GaAlB2As2P2 (Pm)

GaAlB2As2P2 was modelled from GaAlB2P4 (Pm; itself made from BP by substitution) by replacing 50% of the P by As in an ordered pattern.

How was it computed?
Structure relaxed by HSE06 in our DFT code. Relaxed separately: r2SCAN (our DFT code) and the machine-learned potential PET-OMat-S.

Computing times, on virtual CPUs of a shared AMD EPYC server
Method | k-points | One run
HSE06 (our DFT code) | 4×7×4 | 77 s on 2 CPUs
r2SCAN (our DFT code) | 4×7×4 | 44 s on 1 CPU
SCAN (GPAW) | 4×7×4 | not given
HLE17 (VASP) | 4×7×4 | not given
DD-r2SCANH (VASP) | 2×4×2 | not given
PET-OMat-S | n/a | under 1 s on 1 CPU
One run is the wall time to compute the 8-atom cell from scratch, at fixed geometry with those k-points, plus any analysis of its bands, orbitals and charges, which differs between methods. One run of DD-r2SCANH (VASP) leaves out the run for its permittivity.

The formation energy's elemental references include orthorhombic P.

Where are the atoms?
{"space_group": "Pm (No. 6)", "abc_angstrom": [6.235, 3.602, 6.391], "angles": [90, 109.07, 90], "sites": [["B", "1a", 0.4953, 0, 0.5086], ["B", "1b", 0.0075, 0.5, 0.5025], ["Al", "1b", 0.5079, 0.5, 0.9975], ["P", "1a", 0.1347, 0, 0.4032], ["As", "1b", 0.6323, 0.5, 0.4], ["P", "1a", 0.6107, 0, 0.8358], ["As", "1b", 0.1157, 0.5, 0.8426], ["Ga", "1a", 0.9958, 0, 0.0097]]}

What does the calculation predict?
Band gap (eV): HSE06 gives 0.92, r2SCAN gives 0.61
Formation energy (eV/atom): HSE06 gives −0.152, r2SCAN gives −0.162, PET-OMat-S gives −0.074
Volume per atom (Å³): HSE06 gives 16.96, r2SCAN gives 17.04, PET-OMat-S gives 17.34
Bulk modulus (GPa): PET-OMat-S gives 94

In HSE06 the gap is indirect. LDA in the program VASP disagrees on the band gap, giving 0.09 eV. PBEsol in our DFT code disagrees on the band gap, giving 0.12 eV.

What is known of its stability?
At 0 K, HSE06 finds no imaginary vibration at the zone centre. Its HSE06 energy of mixing from GaAlB2P4 and GaAlB2As4 in the Pm structure is +12 meV/atom.